Relaxed structures: CaCo2Ga3

In CaCo2Ga3, one Ga atom in 12 (9-fold site) was replaced by Li, Ge or Cd. All runs used one cell of 24 atoms, in which the atoms and the lattice relaxed.

CaCo2Ga3 (Cmcm), relaxed in r2SCAN:
{"group": "Cmcm", "cell": {"a": 9.717, "b": 7.602, "c": 5.208}, "sites": [["Ca", "4c", 0, 0.1569, 0.75], ["Co", "8e", 0.2033, 0.5, 0], ["Ga", "4c", 0, 0.4484, 0.25], ["Ga", "8g", 0.1955, 0.2223, 0.25]]}

CaCo2Ga3 (Cmcm), relaxed in PBEsol:
{"group": "Cmcm", "cell": {"a": 9.593, "b": 7.605, "c": 5.193}, "sites": [["Ca", "4c", 0, 0.1538, 0.75], ["Co", "8e", 0.2059, 0.5, 0], ["Ga", "4c", 0, 0.4542, 0.25], ["Ga", "8g", 0.1939, 0.2233, 0.25]]}

CaCo2Ga3 (Cmcm), relaxed in HSE06:
{"group": "Cmcm", "cell": {"a": 9.697, "b": 7.543, "c": 5.271}, "sites": [["Ca", "4c", 0, 0.153, 0.75], ["Co", "8e", 0.2023, 0.5, 0], ["Ga", "4c", 0, 0.4535, 0.25], ["Ga", "8g", 0.1974, 0.2221, 0.25]]}

CaCo2Ga3 (Cmcm), relaxed in HISS:
{"group": "Cmcm", "cell": {"a": 9.67, "b": 7.455, "c": 5.262}, "sites": [["Ca", "4c", 0, 0.1535, 0.75], ["Co", "8e", 0.2008, 0.5, 0], ["Ga", "4c", 0, 0.4517, 0.25], ["Ga", "8g", 0.1987, 0.2219, 0.25]]}

Li substituting for Ga (9-fold site) in CaCo2Ga3 (Cmcm), 1 in 12, relaxed in r2SCAN:
{"group": "Imm2", "cell": {"a": 9.675, "b": 10.388, "c": 7.616}, "sites": [["Ca", "2a", 0, 0, 0.1665], ["Ca", "2b", 0, 0.5, 0.1559], ["Ca", "4d", 0, 0.2493, 0.846], ["Co", "8e", 0.2033, 0.3748, 0.4977], ["Co", "8e", 0.2117, 0.1247, 0.5], ["Ga", "2b", 0, 0.5, 0.5459], ["Ga", "4c", 0.1964, 0.5, 0.7729], ["Ga", "4c", 0.1965, 0, 0.7708], ["Ga", "4d", 0, 0.2406, 0.4553], ["Ga", "8e", 0.1947, 0.2483, 0.224], ["Li", "2a", 0, 0, 0.5547]]}

Li substituting for Ga (9-fold site) in CaCo2Ga3 (Cmcm), 1 in 12, relaxed in PBEsol:
{"group": "Imm2", "cell": {"a": 9.547, "b": 10.349, "c": 7.619}, "sites": [["Ca", "2a", 0, 0, 0.1645], ["Ca", "2b", 0, 0.5, 0.1522], ["Ca", "4d", 0, 0.2492, 0.8494], ["Co", "8e", 0.2059, 0.3746, 0.4975], ["Co", "8e", 0.2142, 0.1244, 0.4998], ["Ga", "2b", 0, 0.5, 0.5391], ["Ga", "4c", 0.1942, 0, 0.7697], ["Ga", "4c", 0.1944, 0.5, 0.7716], ["Ga", "4d", 0, 0.2402, 0.4613], ["Ga", "8e", 0.1933, 0.2484, 0.2251], ["Li", "2a", 0, 0, 0.55]]}

Li substituting for Ga (9-fold site) in CaCo2Ga3 (Cmcm), 1 in 12, relaxed in HSE06:
{"group": "Imm2", "cell": {"a": 9.607, "b": 10.563, "c": 7.56}, "sites": [["Ca", "2a", 0, 0, 0.1654], ["Ca", "2b", 0, 0.5, 0.1484], ["Ca", "4d", 0, 0.2489, 0.8532], ["Co", "8e", 0.2041, 0.3756, 0.497], ["Co", "8e", 0.2116, 0.1265, 0.4996], ["Ga", "2b", 0, 0.5, 0.5382], ["Ga", "4c", 0.198, 0.5, 0.7739], ["Ga", "4c", 0.1986, 0, 0.7681], ["Ga", "4d", 0, 0.2419, 0.4629], ["Ga", "8e", 0.1975, 0.248, 0.2248], ["Li", "2a", 0, 0, 0.546]]}

Li substituting for Ga (9-fold site) in CaCo2Ga3 (Cmcm), 1 in 12, relaxed in HISS:
{"group": "Imm2", "cell": {"a": 9.584, "b": 10.568, "c": 7.464}, "sites": [["Ca", "2a", 0, 0, 0.1666], ["Ca", "2b", 0, 0.5, 0.1495], ["Ca", "4d", 0, 0.2495, 0.853], ["Co", "8e", 0.2028, 0.3757, 0.4959], ["Co", "8e", 0.2097, 0.1271, 0.5002], ["Ga", "2b", 0, 0.5, 0.5415], ["Ga", "4c", 0.1991, 0.5, 0.7749], ["Ga", "4c", 0.2, 0, 0.7681], ["Ga", "4d", 0, 0.2432, 0.461], ["Ga", "8e", 0.199, 0.2471, 0.2245], ["Li", "2a", 0, 0, 0.5459]]}

Ge substituting for Ga (9-fold site) in CaCo2Ga3 (Cmcm), 1 in 12, relaxed in r2SCAN:
{"group": "Imm2", "cell": {"a": 9.73, "b": 10.423, "c": 7.587}, "sites": [["Ca", "2a", 0, 0, 0.1588], ["Ca", "2b", 0, 0.5, 0.1561], ["Ca", "4d", 0, 0.2492, 0.8411], ["Co", "8e", 0.1982, 0.1246, 0.4997], ["Co", "8e", 0.2039, 0.3753, 0.5009], ["Ga", "2b", 0, 0.5, 0.5539], ["Ga", "4c", 0.1947, 0.5, 0.7803], ["Ga", "4c", 0.1954, 0, 0.7797], ["Ga", "4d", 0, 0.255, 0.4444], ["Ga", "8e", 0.1961, 0.251, 0.221], ["Ge", "2a", 0, 0, 0.5534]]}

Ge substituting for Ga (9-fold site) in CaCo2Ga3 (Cmcm), 1 in 12, relaxed in PBEsol:
{"group": "Imm2", "cell": {"a": 9.609, "b": 10.394, "c": 7.591}, "sites": [["Ca", "2a", 0, 0, 0.1555], ["Ca", "2b", 0, 0.5, 0.1536], ["Ca", "4d", 0, 0.2493, 0.8442], ["Co", "8e", 0.2008, 0.1247, 0.4996], ["Co", "8e", 0.2063, 0.3753, 0.5009], ["Ga", "2b", 0, 0.5, 0.5484], ["Ga", "4c", 0.193, 0.5, 0.7793], ["Ga", "4c", 0.1934, 0, 0.7789], ["Ga", "4d", 0, 0.2547, 0.4502], ["Ga", "8e", 0.1945, 0.2511, 0.222], ["Ge", "2a", 0, 0, 0.5474]]}

Ge substituting for Ga (9-fold site) in CaCo2Ga3 (Cmcm), 1 in 12, relaxed in HSE06:
{"group": "Imm2", "cell": {"a": 9.721, "b": 10.534, "c": 7.523}, "sites": [["Ca", "2a", 0, 0, 0.1534], ["Ca", "2b", 0, 0.5, 0.1556], ["Ca", "4d", 0, 0.2511, 0.8446], ["Co", "8e", 0.1968, 0.376, 0.4993], ["Co", "8e", 0.2025, 0.1249, 0.5008], ["Ga", "2a", 0, 0, 0.5489], ["Ga", "4c", 0.1958, 0, 0.7803], ["Ga", "4c", 0.196, 0.5, 0.7807], ["Ga", "4d", 0, 0.2457, 0.4492], ["Ga", "8e", 0.1979, 0.2488, 0.2205], ["Ge", "2b", 0, 0.5, 0.5497]]}

Ge substituting for Ga (9-fold site) in CaCo2Ga3 (Cmcm), 1 in 12, relaxed in HISS:
{"group": "Imm2", "cell": {"a": 9.693, "b": 10.511, "c": 7.437}, "sites": [["Ca", "2a", 0, 0, 0.1558], ["Ca", "2b", 0, 0.5, 0.154], ["Ca", "4d", 0, 0.2488, 0.8441], ["Co", "8e", 0.1954, 0.1238, 0.4992], ["Co", "8e", 0.2011, 0.3751, 0.501], ["Ga", "2b", 0, 0.5, 0.5507], ["Ga", "4c", 0.1971, 0.5, 0.7804], ["Ga", "4c", 0.1971, 0, 0.7808], ["Ga", "4d", 0, 0.2543, 0.4477], ["Ga", "8e", 0.1992, 0.2514, 0.2204], ["Ge", "2a", 0, 0, 0.5514]]}

Cd substituting for Ga (9-fold site) in CaCo2Ga3 (Cmcm), 1 in 12, relaxed in r2SCAN:
{"group": "Imm2", "cell": {"a": 9.844, "b": 10.464, "c": 7.631}, "sites": [["Ca", "2a", 0, 0, 0.1508], ["Ca", "2b", 0, 0.5, 0.1601], ["Ca", "4d", 0, 0.2494, 0.8426], ["Cd", "2b", 0, 0.5, 0.5679], ["Co", "8e", 0.2, 0.1257, 0.5013], ["Co", "8e", 0.2144, 0.3713, 0.498], ["Ga", "2a", 0, 0, 0.5484], ["Ga", "4c", 0.1953, 0, 0.7752], ["Ga", "4c", 0.2104, 0.5, 0.7747], ["Ga", "4d", 0, 0.2531, 0.4475], ["Ga", "8e", 0.1948, 0.2516, 0.2239]]}

Cd substituting for Ga (9-fold site) in CaCo2Ga3 (Cmcm), 1 in 12, relaxed in PBEsol:
{"group": "Imm2", "cell": {"a": 9.721, "b": 10.43, "c": 7.634}, "sites": [["Ca", "2a", 0, 0, 0.1468], ["Ca", "2b", 0, 0.5, 0.1575], ["Ca", "4d", 0, 0.2503, 0.8452], ["Cd", "2b", 0, 0.5, 0.5631], ["Co", "8e", 0.2026, 0.1257, 0.5014], ["Co", "8e", 0.2167, 0.3714, 0.4982], ["Ga", "2a", 0, 0, 0.5424], ["Ga", "4c", 0.1938, 0, 0.7742], ["Ga", "4c", 0.2095, 0.5, 0.7735], ["Ga", "4d", 0, 0.2532, 0.4529], ["Ga", "8e", 0.1934, 0.2517, 0.225]]}

Cd substituting for Ga (9-fold site) in CaCo2Ga3 (Cmcm), 1 in 12, relaxed in HSE06:
{"group": "Imm2", "cell": {"a": 9.809, "b": 10.618, "c": 7.57}, "sites": [["Ca", "2a", 0, 0, 0.1563], ["Ca", "2b", 0, 0.5, 0.1439], ["Ca", "4d", 0, 0.25, 0.8474], ["Cd", "2a", 0, 0, 0.5636], ["Co", "8e", 0.199, 0.3748, 0.5019], ["Co", "8e", 0.2146, 0.1289, 0.4977], ["Ga", "2b", 0, 0.5, 0.5409], ["Ga", "4c", 0.1976, 0.5, 0.7751], ["Ga", "4c", 0.2126, 0, 0.7743], ["Ga", "4d", 0, 0.2466, 0.4532], ["Ga", "8e", 0.1972, 0.2488, 0.2243]]}

Cd substituting for Ga (9-fold site) in CaCo2Ga3 (Cmcm), 1 in 12, relaxed in HISS:
{"group": "Imm2", "cell": {"a": 9.791, "b": 10.611, "c": 7.476}, "sites": [["Ca", "2a", 0, 0, 0.1442], ["Ca", "2b", 0, 0.5, 0.1574], ["Ca", "4d", 0, 0.25, 0.847], ["Cd", "2b", 0, 0.5, 0.5669], ["Co", "8e", 0.1969, 0.1253, 0.5024], ["Co", "8e", 0.2134, 0.3712, 0.4971], ["Ga", "2a", 0, 0, 0.5423], ["Ga", "4c", 0.1989, 0, 0.775], ["Ga", "4c", 0.2141, 0.5, 0.775], ["Ga", "4d", 0, 0.2539, 0.4511], ["Ga", "8e", 0.1982, 0.2507, 0.2238]]}
